Relaxed structures: PdCu3

In PdCu3, one Pd atom in 8 was replaced by Nb or Ru. All runs used one cell of 32 atoms, in which the atoms and the lattice relaxed.

PdCu3 (Pm-3m), relaxed in optPBE-vdW (VASP):
{"group": "Pm-3m", "cell": {"a": 3.738}, "sites": [["Cu", "3c", 0, 0.5, 0.5], ["Pd", "1a", 0, 0, 0]]}

PdCu3 (Pm-3m), relaxed in HISS (our DFT code):
{"group": "Pm-3m", "cell": {"a": 3.711}, "sites": [["Cu", "3c", 0, 0.5, 0.5], ["Pd", "1a", 0, 0, 0]]}

Nb substituting for Pd in PdCu3 (Pm-3m), 1 in 8, relaxed in r2SCAN (our DFT code):
{"group": "Pm-3m", "cell": {"a": 7.368}, "sites": [["Cu", "12i", 0, 0.2514, 0.2514], ["Cu", "12j", 0.2512, 0.2512, 0.5], ["Nb", "1a", 0, 0, 0], ["Pd", "1b", 0.5, 0.5, 0.5], ["Pd", "3c", 0, 0.5, 0.5], ["Pd", "3d", 0, 0, 0.5]]}

Nb substituting for Pd in PdCu3 (Pm-3m), 1 in 8, relaxed in PBEsol (our DFT code):
{"group": "Pm-3m", "cell": {"a": 7.332}, "sites": [["Cu", "12i", 0, 0.2513, 0.2513], ["Cu", "12j", 0.2511, 0.2511, 0.5], ["Nb", "1a", 0, 0, 0], ["Pd", "1b", 0.5, 0.5, 0.5], ["Pd", "3c", 0, 0.5, 0.5], ["Pd", "3d", 0, 0, 0.5]]}

Nb substituting for Pd in PdCu3 (Pm-3m), 1 in 8, relaxed in optPBE-vdW (VASP):
{"group": "Pm-3m", "cell": {"a": 7.499}, "sites": [["Cu", "12i", 0, 0.2509, 0.2509], ["Cu", "12j", 0.2513, 0.2513, 0.5], ["Nb", "1a", 0, 0, 0], ["Pd", "1b", 0.5, 0.5, 0.5], ["Pd", "3c", 0, 0.5, 0.5], ["Pd", "3d", 0, 0, 0.5]]}

Nb substituting for Pd in PdCu3 (Pm-3m), 1 in 8, relaxed in HISS (our DFT code):
{"group": "Pm-3m", "cell": {"a": 7.441}, "sites": [["Cu", "12i", 0, 0.251, 0.251], ["Cu", "12j", 0.2515, 0.2515, 0.5], ["Nb", "1a", 0, 0, 0], ["Pd", "1b", 0.5, 0.5, 0.5], ["Pd", "3c", 0, 0.5, 0.5], ["Pd", "3d", 0, 0, 0.5]]}

Nb substituting for Pd in PdCu3 (Pm-3m), 1 in 8, relaxed in HSE06 (our DFT code):
{"group": "Pm-3m", "cell": {"a": 7.444}, "sites": [["Cu", "12i", 0, 0.2511, 0.2511], ["Cu", "12j", 0.2514, 0.2514, 0.5], ["Nb", "1a", 0, 0, 0], ["Pd", "1b", 0.5, 0.5, 0.5], ["Pd", "3c", 0, 0.5, 0.5], ["Pd", "3d", 0, 0, 0.5]]}

Ru substituting for Pd in PdCu3 (Pm-3m), 1 in 8, relaxed in r2SCAN (our DFT code):
{"group": "Pm-3m", "cell": {"a": 7.34}, "sites": [["Cu", "12i", 0, 0.2484, 0.2484], ["Cu", "12j", 0.2503, 0.2503, 0.5], ["Pd", "1b", 0.5, 0.5, 0.5], ["Pd", "3c", 0, 0.5, 0.5], ["Pd", "3d", 0, 0, 0.5], ["Ru", "1a", 0, 0, 0]]}

Ru substituting for Pd in PdCu3 (Pm-3m), 1 in 8, relaxed in PBEsol (our DFT code):
{"group": "Pm-3m", "cell": {"a": 7.304}, "sites": [["Cu", "12i", 0, 0.2486, 0.2486], ["Cu", "12j", 0.2503, 0.2503, 0.5], ["Pd", "1b", 0.5, 0.5, 0.5], ["Pd", "3c", 0, 0.5, 0.5], ["Pd", "3d", 0, 0, 0.5], ["Ru", "1a", 0, 0, 0]]}

Ru substituting for Pd in PdCu3 (Pm-3m), 1 in 8, relaxed in optPBE-vdW (VASP):
{"group": "Pm-3m", "cell": {"a": 7.47}, "sites": [["Cu", "12i", 0, 0.2482, 0.2482], ["Cu", "12j", 0.2503, 0.2503, 0.5], ["Pd", "1b", 0.5, 0.5, 0.5], ["Pd", "3c", 0, 0.5, 0.5], ["Pd", "3d", 0, 0, 0.5], ["Ru", "1a", 0, 0, 0]]}

Ru substituting for Pd in PdCu3 (Pm-3m), 1 in 8, relaxed in HISS (our DFT code):
{"group": "Pm-3m", "cell": {"a": 7.415}, "sites": [["Cu", "12i", 0, 0.2479, 0.2479], ["Cu", "12j", 0.2504, 0.2504, 0.5], ["Pd", "1b", 0.5, 0.5, 0.5], ["Pd", "3c", 0, 0.5, 0.5], ["Pd", "3d", 0, 0, 0.5], ["Ru", "1a", 0, 0, 0]]}

Ru substituting for Pd in PdCu3 (Pm-3m), 1 in 8, relaxed in HSE06 (our DFT code):
{"group": "Pm-3m", "cell": {"a": 7.417}, "sites": [["Cu", "12i", 0, 0.2479, 0.2479], ["Cu", "12j", 0.2504, 0.2504, 0.5], ["Pd", "1b", 0.5, 0.5, 0.5], ["Pd", "3c", 0, 0.5, 0.5], ["Pd", "3d", 0, 0, 0.5], ["Ru", "1a", 0, 0, 0]]}
